Mn5S8 (C2/m)

This crystal was modelled from Mn5O8 (C2/m) by replacing O by S.

Method
VASP relaxed the cell in PBEsol, with PBE PAW potentials (S, Mn_pv), a 520 eV cutoff, Gaussian smearing of 0.1 eV.

Computing times, on virtual CPUs of a shared server
Method | k-points | One run
PBEsol (VASP) | 6×6×6 | 3.8 min on 12 CPUs
One run is the wall time to compute the 13-atom cell from scratch, at fixed geometry with those k-points, plus any analysis of its bands, orbitals and charges, which differs between methods.

The density of states is a broadened average over interpolated bands, and can be 20% or more from the value at the Fermi level itself. The formation energy's elemental references include antiferromagnetic fcc Mn and the S8 molecule. Bulk Mn5S8 was computed with one antiparallel order, which can lower its symmetry. At its relaxed geometry under PBEsol, the parallel order ends about 95 meV per magnetic atom higher, and no other order was tried.

Structure
The crystal is monoclinic (C2/m). Its primitive cell in fractional coordinates:
a, b, c = 6.07, 6.07, 5.623 Å; α, β, γ = 90.83°, 90.83°, 65.8°
S 0.6213 0.6213 0.8424
S 0.3787 0.3787 0.1576
S 0.1302 0.1302 0.8399
S 0.8698 0.8698 0.1601
S 0.1234 0.628 0.6611
S 0.628 0.1234 0.6611
S 0.8766 0.372 0.3389
S 0.372 0.8766 0.3389
Mn 0.7376 0.7376 0.5244
Mn 0.2624 0.2624 0.4756
Mn 0.2519 0.7481 0
Mn 0.7481 0.2519 0
Mn 0 0 0.5

Properties
Property | PBEsol
Formation energy (eV/atom) | −0.645
Spin moment per atom (μB) | 0.14
Volume per atom (Å³) | 14.53
Density of states within 0.4 eV of E_F (states/eV per atom) | 0.67

It has no band gap in PBEsol, and the states at the Fermi level are mainly Mn d. Local-orbital PBE in the program CP2K disagrees on the volume per atom, giving 17.39 Å³.